Relaxed structures: SnGe9Si2

One point defect at a time was put into SnGe9Si2: Ge-on-Si antisite (site 1 of 2); Sn-on-Si antisite (site 1 of 2); Sn-on-Ge antisite (site 5 of 9). The perfect cell has 36 atoms. Its lattice was held, and the atoms relaxed.

A neutral Ge-on-Si antisite (site 1 of 2) in SnGe9Si2 (P3m1), 36-atom cell, relaxed in PBEsol (GPAW):
{"group": "P31m", "cell": {"a": 6.964, "c": 19.94}, "sites": [["Ge", "1a", 0, 0, 0.0161], ["Ge", "1a", 0, 0, 0.1398], ["Ge", "1a", 0, 0, 0.3632], ["Ge", "1a", 0, 0, 0.4867], ["Ge", "1a", 0, 0, 0.6885], ["Ge", "1a", 0, 0, 0.8122], ["Ge", "2b", "1/3", "2/3", 0.0183], ["Ge", "2b", "1/3", "2/3", 0.3646], ["Ge", "2b", "1/3", "2/3", 0.4877], ["Ge", "2b", "1/3", "2/3", 0.6878], ["Ge", "2b", "1/3", "2/3", 0.8115], ["Ge", "3c", 0, 0.3328, 0.6469], ["Ge", "3c", 0, 0.334, 0.8527], ["Ge", "3c", 0, 0.3343, 0.9765], ["Ge", "3c", 0, 0.339, 0.1788], ["Si", "2b", "1/3", "2/3", 0.1398], ["Si", "3c", 0, 0.3328, 0.5256], ["Sn", "3c", 0, 0.3348, 0.3109]]}

A neutral Sn-on-Si antisite (site 1 of 2) in SnGe9Si2 (P3m1), 36-atom cell, relaxed in PBEsol (GPAW):
{"group": "P31m", "cell": {"a": 6.964, "c": 19.94}, "sites": [["Ge", "1a", 0, 0, 0.0104], ["Ge", "1a", 0, 0, 0.3614], ["Ge", "1a", 0, 0, 0.4853], ["Ge", "1a", 0, 0, 0.6892], ["Ge", "1a", 0, 0, 0.8126], ["Ge", "2b", "1/3", "2/3", 0.0179], ["Ge", "2b", "1/3", "2/3", 0.3673], ["Ge", "2b", "1/3", "2/3", 0.4897], ["Ge", "2b", "1/3", "2/3", 0.6867], ["Ge", "2b", "1/3", "2/3", 0.8099], ["Ge", "3c", 0, 0.3314, 0.6467], ["Ge", "3c", 0, 0.3361, 0.8513], ["Ge", "3c", 0, 0.3366, 0.9748], ["Ge", "3c", 0, 0.3574, 0.1813], ["Si", "2b", "1/3", "2/3", 0.1395], ["Si", "3c", 0, 0.3311, 0.5259], ["Sn", "1a", 0, 0, 0.1409], ["Sn", "3c", 0, 0.3393, 0.3126]]}

A neutral Sn-on-Ge antisite (site 5 of 9) in SnGe9Si2 (P3m1), 36-atom cell, relaxed in PBEsol (GPAW):
{"group": "P31m", "cell": {"a": 6.964, "c": 19.94}, "sites": [["Ge", "1a", 0, 0, 0.1789], ["Ge", "1a", 0, 0, 0.8521], ["Ge", "1a", 0, 0, 0.9761], ["Ge", "2b", "1/3", "2/3", 0.1767], ["Ge", "2b", "1/3", "2/3", 0.6465], ["Ge", "2b", "1/3", "2/3", 0.8559], ["Ge", "2b", "1/3", "2/3", 0.9791], ["Ge", "3c", 0, 0.6492, 0.6909], ["Ge", "3c", 0, 0.6629, 0.814], ["Ge", "3c", 0, 0.6638, 0.3621], ["Ge", "3c", 0, 0.6643, 0.4851], ["Ge", "3c", 0, 0.6684, 0.0188], ["Si", "1a", 0, 0, 0.519], ["Si", "2b", "1/3", "2/3", 0.525], ["Si", "3c", 0, 0.6681, 0.1398], ["Sn", "1a", 0, 0, 0.3111], ["Sn", "1a", 0, 0, 0.6474], ["Sn", "2b", "1/3", "2/3", 0.3084]]}
